Relaxed structures: Ti2Al3

In Ti2Al3, a fraction x of the Ti atoms was replaced by Ni. Every composition used one cell of 10 atoms with 4 of these sites, and the atoms and the lattice relaxed.

Ti2Al3 (Fmmm), relaxed in r2SCAN (VASP):
{"group": "Fmmm", "cell": {"a": 4.019, "b": 4.02, "c": 19.852}, "sites": [["Al", "4a", 0, 0, 0], ["Al", "8i", 0, 0, 0.1989], ["Ti", "8i", 0, 0, 0.3987]]}

Ti2Al3 (Fmmm), relaxed in PBEsol (VASP):
{"group": "Fmmm", "cell": {"a": 3.992, "b": 3.994, "c": 19.882}, "sites": [["Al", "4a", 0, 0, 0], ["Al", "8i", 0, 0, 0.1978], ["Ti", "8i", 0, 0, 0.4001]]}

Ti3NiAl6 (Amm2), relaxed in PBEsol (VASP):
{"group": "Amm2", "cell": {"a": 3.935, "b": 3.967, "c": 19.344}, "sites": [["Al", "2a", 0, 0, 0.1992], ["Al", "2a", 0, 0, 0.8079], ["Al", "2a", 0, 0, 0.9926], ["Al", "2b", 0.5, 0, 0.3092], ["Al", "2b", 0.5, 0, 0.4923], ["Al", "2b", 0.5, 0, 0.7013], ["Ni", "2a", 0, 0, 0.4021], ["Ti", "2a", 0, 0, 0.602], ["Ti", "2b", 0.5, 0, 0.0945], ["Ti", "2b", 0.5, 0, 0.8989]]}

TiNiAl3 (Cmcm), relaxed in PBEsol (VASP):
{"group": "Cmcm", "cell": {"a": 4.114, "b": 17.461, "c": 3.991}, "sites": [["Al", "4c", 0, 0.0536, 0.75], ["Al", "4c", 0, 0.2506, 0.75], ["Al", "4c", 0, 0.439, 0.75], ["Ni", "4c", 0, 0.3364, 0.25], ["Ti", "4c", 0, 0.1506, 0.25]]}

TiNi3Al6 (Amm2), relaxed in PBEsol (VASP):
{"group": "Amm2", "cell": {"a": 3.956, "b": 3.966, "c": 17.21}, "sites": [["Al", "2a", 0, 0, 0.0092], ["Al", "2a", 0, 0, 0.1813], ["Al", "2a", 0, 0, 0.8031], ["Al", "2b", 0.5, 0, 0.3051], ["Al", "2b", 0.5, 0, 0.5084], ["Al", "2b", 0.5, 0, 0.683], ["Ni", "2a", 0, 0, 0.4114], ["Ni", "2a", 0, 0, 0.6018], ["Ni", "2b", 0.5, 0, 0.0922], ["Ti", "2b", 0.5, 0, 0.9045]]}
